Orthorhombic CaVSe3 from first principles

CaVSe3 was modelled from CaVO3 (Pnma) by replacing O by Se.

How was it computed?
Our DFT code relaxed the cell in r2SCAN, with our DFT code's soft PAW datasets, plane waves to 500 eV, Gaussian smearing of 0.1 eV. A copy was also relaxed with the hybrid HSE06 (our DFT code) and PBEsol (our DFT code).

Computing times, on virtual CPUs of a shared AMD EPYC server
Method | k-points | One run
r2SCAN (our DFT code) | 5×3×5 | 2.7 min on 2 CPUs
r2SCAN (VASP) | 5×3×5 | not given
PBEsol (our DFT code) | 5×3×5 | 86 s on 2 CPUs
OFR2 (VASP) | 5×3×5 | not given
r2SCAN+rVV10 (our DFT code) | 5×3×5 | 49 s on 4 CPUs
HSEsol (our DFT code) | 5×3×5 | 1.9 min on 16 CPUs
HSE06 (our DFT code) | 5×3×5 | 2.2 min on 16 CPUs
PBEsol+DMFT (w2dynamics) | 6×6×4 | not given
One run is the wall time to compute the 20-atom cell from scratch, at fixed geometry with those k-points, plus any analysis of its bands, orbitals and charges, which differs between methods. DMFT's k-points and times are for primitive cells, which can have fewer atoms, and one run covers its bands and all the iterations of its loop.

r2SCAN tends to overstate a metal's moments. HSE06 tends to make a metal's bands too wide and its moments too large, so a GGA is often nearer to measurement. The density of states is a broadened average over interpolated bands, and can be 20% or more from the value at the Fermi level itself. Bulk CaVSe3 was computed with parallel spins. At its relaxed geometry under PBEsol, the lower of two antiparallel starts ends about 40 meV per magnetic atom higher, and no other order was tried. That test may not hold for r2SCAN, which finds much larger moments.

What does the calculation predict?
Property | r2SCAN | HSE06 | PBEsol
Formation energy (eV/atom) | −1.290 | −1.270 | −1.096
Spin moment per atom (μB) | 0.20 | 0.20 | 0.20
Volume per atom (Å³) | 22.03 | 22.03 | 20.93
Density of states within 0.4 eV of E_F (states/eV per atom) | 0.49 | 0.16 | 0.52

It has no band gap in r2SCAN, and the states at the Fermi level are mainly V d and Se p. It has none in HSEsol or HSE06 either. Dynamical mean-field theory (PBEsol+DMFT in w2dynamics; U = 5.8 eV and J = 0.64 eV on V d; a static U of 3 eV on Se p) describes the paramagnet at 600 K. Such results depend on U and J, and some true Mott insulators stay metals. The paramagnet is a metal whose quasiparticles are damped, so its mass enhancement is rough. It has a mass enhancement of 2.1 and unscreened d moments of up to 1.2 μB.

Where are the atoms?
The crystal is orthorhombic (Pnma). Its primitive cell in extended XYZ format, in Å:
20
Lattice="7.0338 0 0 0 9.5981 0 0 0 6.5277" pbc="T T T"
Se 3.422 2.4 4.062
Se 3.611 7.199 2.465
Se 0.094 7.199 0.798
Se 6.939 2.4 5.729
Se 1.301 5.318 4.39
Se 5.733 4.281 2.137
Se 2.216 4.281 1.127
Se 4.818 5.318 5.401
Se 4.818 9.08 5.401
Se 2.216 0.518 1.127
Se 5.733 0.518 2.137
Se 1.301 9.08 4.39
Ca 0.751 2.4 2.961
Ca 6.283 7.199 3.566
Ca 2.766 7.199 6.225
Ca 4.268 2.4 0.302
V 0 0 0
V 3.517 0 3.264
V 3.517 4.799 3.264
V 0 4.799 0